Relaxed structures: Al8P7As

One point defect at a time was put into Al8P7As: As interstitial; H interstitial. The perfect cell has 32 atoms. Its lattice was held, and the atoms relaxed.

Al8P7As (Pm), relaxed in r2SCAN+D4:
{"group": "Pm", "cell": {"a": 6.716, "b": 3.882, "c": 12.867, "beta": 100.08}, "sites": [["Al", "1a", 0.0013, 0, 0.0049], ["Al", "1a", 0.2556, 0, 0.748], ["Al", "1a", 0.4994, 0, 0.4985], ["Al", "1a", 0.7498, 0, 0.2507], ["Al", "1b", 0.0001, 0.5, 0.4998], ["Al", "1b", 0.2508, 0.5, 0.251], ["Al", "1b", 0.5005, 0.5, 0.0003], ["Al", "1b", 0.7427, 0.5, 0.7468], ["As", "1a", 0.9381, 0, 0.8129], ["P", "1a", 0.1881, 0, 0.5612], ["P", "1a", 0.4374, 0, 0.3123], ["P", "1a", 0.6865, 0, 0.0636], ["P", "1b", 0.1895, 0.5, 0.0644], ["P", "1b", 0.4371, 0.5, 0.8126], ["P", "1b", 0.6857, 0.5, 0.5602], ["P", "1b", 0.9375, 0.5, 0.3126]]}

A neutral As interstitial in Al8P7As (Pm), 32-atom cell, relaxed in r2SCAN:
33
Lattice="-6.739 3.8931 0.0004 -6.739 -3.8931 0.0004 4.4919 0 12.7066" pbc="T T T"
Al -6.573 -3.773 0.123
Al -6.69 0.156 0.066
As -8.509 2.241 0.076
P -5.57 -1.784 0.859
P -8.934 -0.12 0.854
P -5.46 2.026 0.862
P -2.009 0.396 1.022
Al -5.544 -1.914 3.22
Al -8.964 0.01 3.221
Al -5.538 1.965 3.209
Al -2.179 0.056 3.311
P -7.812 1.957 3.942
P -7.798 -1.896 3.997
P -11.197 0.026 3.994
P -4.436 0.025 4
Al -7.857 1.927 6.32
Al -1.147 1.925 6.326
Al -4.488 -3.89 6.356
Al -4.48 0.001 6.355
P -6.751 -0.051 7.025
P -3.361 -1.946 7.119
P -0.01 -0.008 7.081
P -3.38 1.952 7.144
Al -6.813 -0.143 9.343
Al -0.05 -0.033 9.433
Al -3.413 -1.957 9.48
Al -3.486 1.947 9.526
P -5.796 1.814 10.012
P -5.645 -2.015 10.251
As -2.293 0.01 10.341
As -9.014 -0.004 10.355
Al -6.08 1.392 12.283
Al -5.604 -1.953 12.613

A neutral As interstitial in Al8P7As (Pm), 32-atom cell, relaxed in PBEsol:
33
Lattice="-6.7272 3.888 0.0026 -6.7272 -3.888 0.0026 4.4799 0 12.6862" pbc="T T T"
Al -6.653 0.175 0.079
Al -6.547 -3.707 0.17
P -8.906 -0.113 0.844
P -5.511 -1.735 0.892
P -5.45 2.058 0.87
P -2.024 0.361 0.989
Al -5.539 -1.913 3.243
Al -8.958 0.01 3.213
Al -5.526 1.961 3.214
Al -2.187 0.034 3.288
P -7.799 1.946 3.931
P -7.802 -1.906 3.972
P -11.179 0.023 4.003
P -4.429 0.025 4.012
Al -7.847 1.921 6.308
Al -1.162 1.912 6.304
Al -11.206 0.001 6.362
Al -4.472 0.01 6.365
P -6.75 -0.061 6.996
P -3.355 -1.942 7.113
P -0.015 -0.011 7.064
P -3.376 1.954 7.164
Al -6.82 -0.156 9.312
Al -0.058 -0.031 9.415
Al -3.406 -1.95 9.47
Al -3.49 1.957 9.551
P -5.806 1.802 9.987
P -5.64 -2.01 10.225
As -2.291 0.013 10.34
As -8.997 0.01 10.38
Al -6.089 1.319 12.256
Al -5.6 -1.943 12.58
As -3.991 2.218 12.673

A neutral As interstitial in Al8P7As (Pm), 32-atom cell, relaxed in r2SCAN+D4:
33
Lattice="-6.7159 3.8818 0.0035 -6.7159 -3.8818 0.0035 4.4706 0 12.6662" pbc="T T T"
Al -6.546 -3.751 0.132
Al -6.665 0.164 0.07
As -8.477 2.233 0.066
P -5.543 -1.767 0.864
P -8.904 -0.12 0.852
P -5.439 2.026 0.865
P -2.004 0.391 1.016
Al -5.527 -1.908 3.215
Al -8.938 0.009 3.213
Al -5.52 1.96 3.204
Al -2.175 0.053 3.301
P -7.788 1.949 3.932
P -7.776 -1.891 3.986
P -11.161 0.027 3.989
P -4.423 0.025 3.993
Al -4.476 -3.878 6.34
Al -4.467 0.002 6.341
Al -7.833 1.921 6.303
Al -1.148 1.917 6.306
P -6.732 -0.052 7.003
P -3.351 -1.94 7.1
P -0.014 -0.009 7.059
P -3.372 1.947 7.128
Al -6.796 -0.147 9.315
Al -0.055 -0.036 9.405
Al -3.404 -1.951 9.454
Al -3.479 1.943 9.504
P -5.783 1.805 9.983
P -5.631 -2.012 10.221
As -8.987 -0.002 10.333
As -2.29 0.01 10.314
Al -6.068 1.374 12.248
Al -5.591 -1.95 12.573

A neutral H interstitial in Al8P7As (Pm), 32-atom cell, relaxed in r2SCAN:
33
Lattice="-6.739 3.8931 0.0004 -6.739 -3.8931 0.0004 4.4919 0 12.7066" pbc="T T T"
Al -10.039 1.912 0.045
Al -3.321 1.915 0.028
Al -6.691 -0.015 0.073
Al -6.687 3.875 0.061
P -5.553 -1.963 0.808
P -8.939 -0.036 0.817
P -2.197 -0.026 0.813
P -5.561 1.929 0.82
Al -5.564 -1.965 3.182
Al -8.94 -0.027 3.193
Al -2.199 -0.026 3.19
Al -5.567 1.925 3.191
P -7.811 -1.973 3.967
P -11.189 -0.018 3.957
P -4.445 -0.021 3.959
P -7.815 1.92 3.971
Al -7.819 -1.968 6.339
Al -11.187 -0.015 6.318
Al -4.448 -0.021 6.321
Al -7.826 1.907 6.345
P -3.338 -1.965 7.11
P -6.683 -0.03 7.124
P 0.046 -0.035 7.111
P -3.336 1.933 7.092
Al -3.352 1.968 9.446
Al -3.368 -1.959 9.47
Al -6.652 -0.057 9.487
Al 0.091 0.047 9.453
P -5.559 -1.973 10.346
As -8.931 0.003 10.325
As -2.23 0.005 10.329
P -5.569 1.889 10.346
H -0.411 -1.295 10.49

A neutral H interstitial in Al8P7As (Pm), 32-atom cell, relaxed in PBEsol:
33
Lattice="-6.7272 3.888 0.0026 -6.7272 -3.888 0.0026 4.4799 0 12.6862" pbc="T T T"
Al -10.023 1.914 0.045
Al -3.313 1.914 0.03
Al -6.675 -0.016 0.08
Al -6.675 3.87 0.065
P -5.542 -1.962 0.811
P -8.922 -0.033 0.814
P -2.192 -0.024 0.812
P -5.549 1.928 0.821
Al -5.555 -1.963 3.179
Al -8.924 -0.026 3.188
Al -2.195 -0.025 3.186
Al -5.556 1.923 3.188
P -7.798 -1.97 3.962
P -11.168 -0.019 3.953
P -4.437 -0.021 3.952
P -7.801 1.918 3.966
Al -7.808 -1.963 6.332
Al -11.167 -0.015 6.31
Al -4.441 -0.019 6.311
Al -7.813 1.905 6.336
P -3.333 -1.961 7.097
P -6.672 -0.029 7.112
P 0.045 -0.033 7.092
P -3.332 1.93 7.082
Al 0.112 0.047 9.433
Al -3.356 1.951 9.436
Al -3.362 -1.96 9.453
Al -6.645 -0.053 9.472
P -5.547 -1.959 10.336
As -8.922 -0.005 10.313
As -2.206 -0.008 10.317
P -5.582 1.9 10.331
H -0.469 -1.304 10.507

A neutral H interstitial in Al8P7As (Pm), 32-atom cell, relaxed in r2SCAN+D4:
33
Lattice="-6.7159 3.8818 0.0035 -6.7159 -3.8818 0.0035 4.4706 0 12.6662" pbc="T T T"
Al -10.004 1.907 0.049
Al -3.31 1.909 0.03
Al -6.668 -0.014 0.075
Al -6.664 3.864 0.064
P -5.534 -1.957 0.808
P -8.908 -0.036 0.818
P -2.189 -0.025 0.811
P -5.542 1.924 0.82
Al -5.547 -1.959 3.174
Al -8.911 -0.027 3.188
Al -2.193 -0.026 3.181
Al -5.549 1.92 3.183
P -4.431 -0.021 3.948
P -7.786 -1.968 3.959
P -11.152 -0.018 3.95
P -7.79 1.914 3.963
Al -7.795 -1.963 6.323
Al -11.152 -0.015 6.303
Al -4.436 -0.021 6.303
Al -7.802 1.901 6.329
P -3.33 -1.959 7.089
P -6.664 -0.03 7.105
P 0.042 -0.035 7.09
P -3.327 1.928 7.071
Al -3.361 -1.953 9.443
Al 0.089 0.044 9.425
Al -3.345 1.964 9.418
Al -6.632 -0.057 9.461
P -5.545 -1.967 10.319
As -8.904 0.004 10.299
As -2.226 0.006 10.299
P -5.555 1.885 10.317
H -0.422 -1.293 10.464
